Relaxed structures: VS2

A uniaxial stress strained VS2 along [1-100]. Positive strain is tensile. The atoms and the rest of the lattice relaxed, so that the only stress is the imposed one.

VS2 (R3m), spin-polarized, relaxed in r2SCAN+rVV10 (our DFT code):
{"group": "R3m", "cell": {"a": 3.176, "c": 18.145}, "sites": [["S", "3a", 0, 0, 0.585], ["S", "3a", 0, 0, 0.7481], ["V", "3a", 0, 0, 0]]}

VS2 (R3m), -1.2% uniaxial strain along [1-100], spin-polarized, relaxed in r2SCAN+D3(BJ) (our DFT code):
{"group": "Cm", "cell": {"a": 5.424, "b": 3.181, "c": 6.27, "beta": 106.97}, "sites": [["S", "2a", 0.083, 0.5, 0.7528], ["S", "2a", 0.2495, 0.5, 0.2464], ["V", "2a", 0.0007, 0, 0]]}

VS2 (R3m), -1.2% uniaxial strain along [1-100], spin-polarized, relaxed in rVV10 (our DFT code):
{"group": "Cm", "cell": {"a": 5.498, "b": 3.225, "c": 6.273, "beta": 107.23}, "sites": [["S", "2a", 0.0818, 0.5, 0.7499], ["S", "2a", 0.2505, 0.5, 0.2492], ["V", "2a", 0.0008, 0, 0.0002]]}

VS2 (R3m), -1.2% uniaxial strain along [1-100], spin-polarized, relaxed in r2SCAN+rVV10 (our DFT code):
{"group": "Cm", "cell": {"a": 5.435, "b": 3.188, "c": 6.331, "beta": 106.86}, "sites": [["S", "2a", 0.0836, 0.5, 0.755], ["S", "2a", 0.2489, 0.5, 0.2443], ["V", "2a", 0.0006, 0, 0]]}

VS2 (R3m), -1.2% uniaxial strain along [1-100], spin-polarized, relaxed in HSE06+D3(BJ) (our DFT code):
{"group": "Cm", "cell": {"a": 5.326, "b": 3.124, "c": 6.072, "beta": 107.21}, "sites": [["S", "2a", 0.248, 0, 0.7462], ["S", "2a", 0.4195, 0, 0.2546], ["V", "2a", 0.4994, 0.5, 0.9999]]}

VS2 (R3m), -2.4% uniaxial strain along [1-100], spin-polarized, relaxed in r2SCAN+D3(BJ) (our DFT code):
{"group": "Cm", "cell": {"a": 5.358, "b": 3.194, "c": 6.281, "beta": 107.03}, "sites": [["S", "2a", 0.0811, 0.5, 0.7527], ["S", "2a", 0.2505, 0.5, 0.2466], ["V", "2a", 0.0014, 0, 0]]}

VS2 (R3m), -2.4% uniaxial strain along [1-100], spin-polarized, relaxed in rVV10 (our DFT code):
{"group": "Cm", "cell": {"a": 5.431, "b": 3.239, "c": 6.288, "beta": 107.28}, "sites": [["S", "2a", 0.08, 0.5, 0.75], ["S", "2a", 0.2515, 0.5, 0.2492], ["V", "2a", 0.0016, 0, 0.0002]]}

VS2 (R3m), -2.4% uniaxial strain along [1-100], spin-polarized, relaxed in r2SCAN+rVV10 (our DFT code):
{"group": "Cm", "cell": {"a": 5.369, "b": 3.201, "c": 6.342, "beta": 106.92}, "sites": [["S", "2a", 0.0818, 0.5, 0.7549], ["S", "2a", 0.25, 0.5, 0.2444], ["V", "2a", 0.0014, 0, 0]]}

VS2 (R3m), -2.4% uniaxial strain along [1-100], spin-polarized, relaxed in HSE06+D3(BJ) (our DFT code):
{"group": "Cm", "cell": {"a": 5.261, "b": 3.137, "c": 6.081, "beta": 107.24}, "sites": [["S", "2a", 0.0789, 0.5, 0.7452], ["S", "2a", 0.253, 0.5, 0.2539], ["V", "2a", 0.0012, 0, 0.0001]]}

VS2 (R3m), -3.6% uniaxial strain along [1-100], spin-polarized, relaxed in r2SCAN+D3(BJ) (our DFT code):
{"group": "Cm", "cell": {"a": 5.292, "b": 3.209, "c": 6.295, "beta": 107.2}, "sites": [["S", "2a", 0.2478, 0, 0.7533], ["S", "2a", 0.4213, 0, 0.2474], ["V", "2a", 0.4978, 0.5, 0]]}

VS2 (R3m), -3.6% uniaxial strain along [1-100], spin-polarized, relaxed in rVV10 (our DFT code):
{"group": "Cm", "cell": {"a": 5.364, "b": 3.254, "c": 6.303, "beta": 107.39}, "sites": [["S", "2a", 0.0778, 0.5, 0.75], ["S", "2a", 0.2528, 0.5, 0.2492], ["V", "2a", 0.0025, 0, 0.0001]]}

VS2 (R3m), -3.6% uniaxial strain along [1-100], spin-polarized, relaxed in r2SCAN+rVV10 (our DFT code):
{"group": "Cm", "cell": {"a": 5.303, "b": 3.216, "c": 6.359, "beta": 107.13}, "sites": [["S", "2a", 0.0791, 0.5, 0.7548], ["S", "2a", 0.2518, 0.5, 0.2445], ["V", "2a", 0.0022, 0, 0]]}

VS2 (R3m), -3.6% uniaxial strain along [1-100], spin-polarized, relaxed in HSE06+D3(BJ) (our DFT code):
{"group": "Cm", "cell": {"a": 5.197, "b": 3.153, "c": 6.092, "beta": 107.4}, "sites": [["S", "2a", 0.0764, 0.5, 0.745], ["S", "2a", 0.2547, 0.5, 0.2542], ["V", "2a", 0.002, 0, 0.0001]]}

VS2 (R3m), -3.6% uniaxial strain along [1-100], spin-polarized, relaxed in LDA (CP2K) (doubtful):
{"group": "Cm", "cell": {"a": 5.176, "b": 3.136, "c": 5.957, "beta": 107.91}, "sites": [["S", "2a", 0.0735, 0.5, 0.7392], ["S", "2a", 0.2573, 0.5, 0.2596], ["V", "2a", 0.0023, 0, 0.0005]]}

VS2 (R3m), -3.6% uniaxial strain along [1-100], other dimensions held, spin-polarized, relaxed in r2SCAN+D3(BJ) (our DFT code):
{"group": "Cm", "cell": {"a": 5.292, "b": 3.169, "c": 6.243, "beta": 106.41}, "sites": [["S", "2a", 0.2512, 0, 0.7517], ["S", "2a", 0.4174, 0, 0.2491], ["V", "2a", 0.4983, 0.5, 0]]}

VS2 (R3m), -3.6% uniaxial strain along [1-100], other dimensions held, spin-polarized, relaxed in rVV10 (our DFT code):
{"group": "Cm", "cell": {"a": 5.364, "b": 3.213, "c": 6.237, "beta": 106.66}, "sites": [["S", "2a", 0.2503, 0, 0.7486], ["S", "2a", 0.4185, 0, 0.2523], ["V", "2a", 0.4981, 0.5, 0.9998]]}

VS2 (R3m), -3.6% uniaxial strain along [1-100], other dimensions held, spin-polarized, relaxed in r2SCAN+rVV10 (our DFT code):
{"group": "Cm", "cell": {"a": 5.303, "b": 3.176, "c": 6.3, "beta": 106.29}, "sites": [["S", "2a", 0.2519, 0, 0.7537], ["S", "2a", 0.4167, 0, 0.247], ["V", "2a", 0.4983, 0.5, 0]]}

VS2 (R3m), -3.6% uniaxial strain along [1-100], other dimensions held, spin-polarized, relaxed in HSE06+D3(BJ) (our DFT code):
{"group": "Cm", "cell": {"a": 5.197, "b": 3.112, "c": 6.043, "beta": 106.66}, "sites": [["S", "2a", 0.2485, 0, 0.7441], ["S", "2a", 0.4199, 0, 0.2567], ["V", "2a", 0.4985, 0.5, 0.9999]]}
